Crystal record: In3GaBN5 (R3m)

This crystal was modelled from In3GaAlN5 (R3m; itself made from InN by substitution) by replacing Al by B.

We optimised the atoms and lattice with plane-wave PBE in VASP, keeping the symmetry. We then ran SCAN (VASP) on the result. For comparison we relaxed it with the machine-learned potential PET-OMat-S.

Computing times, on virtual CPUs of a shared server
Method | k-points | One run
PBE (VASP) | 8×8×8 | 3.4 min on 1 CPU
SCAN (VASP) | 8×8×8 | 11 min on 1 CPU
PET-OMat-S | n/a | under 1 s on 1 CPU
One run is the wall time to compute the 10-atom cell from scratch, at fixed geometry with those k-points, plus any analysis of its bands, orbitals and charges, which differs between methods.

A machine-learned potential finds that this structure, once disturbed, distorts and gains at least 195 meV per atom.

Property | PBE | PET-OMat-S | SCAN
Band gap (eV) | 0.15 | n/a | 0.35
Formation energy (eV/atom) | 0.132 | 0.067 | n/a
Volume per atom (Å³) | 13.23 | 13.22 | n/a

The PBE gap is so narrow that the bands may be crossed or inverted.

At 0 K, PET-OMat-S finds it unstable, with imaginary vibration at the zone centre (down to 221i cm⁻¹). In PBE it is unstable against its elements.

The crystal is trigonal (R3m). Its primitive cell in extended XYZ format, in Å:
10
Lattice="-3.3392 0 0 1.6696 2.8918 0 1.6696 -0.9639 -13.6982" pbc="T T T"
N 0 0 -2.079
N -1.67 0.964 -5.15
N 0 1.928 -7.745
N 0 0 -9.735
N 1.67 0.964 -12.736
B 0 0 -8.274
Ga 0 1.928 -5.804
In 0 1.928 -13.646
In -1.67 0.964 -2.989
In 1.67 0.964 -10.608

In has 4 N at 2.12 to 2.16 Å; Ga has 4 N at 1.94 to 2.04 Å; B has 4 N at 1.46 to 2.00 Å.